Crystal record: Co3NiSi2 (Amm2)

This crystal was modelled from Co3NiAl2 (Amm2; itself made from Al by substitution) by replacing Al by Si.

Structure relaxed by PBEsol in the program VASP.

Computing times, on virtual CPUs of a shared server
Method | k-points | One run
PBEsol (VASP) | 9×13×13 | 3.1 min on 8 CPUs
One run is the wall time to compute the 6-atom cell from scratch, at fixed geometry with those k-points, plus any analysis of its bands, orbitals and charges, which differs between methods.

A machine-learned potential finds that this structure, once disturbed, distorts and gains at least 55 meV per atom. The density of states is a broadened average over interpolated bands, and can be 20% or more from the value at the Fermi level itself. Bulk Co3NiSi2 was computed with parallel spins. At its relaxed geometry under PBEsol, one antiparallel start ends within 15 meV per magnetic atom, so the true order is left open.

Formation energy (eV/atom): PBEsol gives −0.399
Spin moment per atom (μB): PBEsol gives 0.19
Volume per atom (Å³): PBEsol gives 10.43
Density of states at E_F (states/eV per atom): PBEsol gives 0.87

It has no band gap in PBEsol, and the states at the Fermi level are mainly Co d. The machine-learned potential SevenNet-l3i5 has no result, as it relaxes the crystal to another structure.

{"space_group": "Amm2 (No. 38)", "abc_angstrom": [3.949, 2.664, 11.9], "angles": [90, 90, 90], "sites": [["Si", "2b", 0.5, 0, 0.5099], ["Si", "2a", 0, 0, 0.3249], ["Co", "2a", 0, 0, 0.9865], ["Co", "2a", 0, 0, 0.6743], ["Co", "2b", 0.5, 0, 0.1596], ["Ni", "2b", 0.5, 0, 0.8448]]}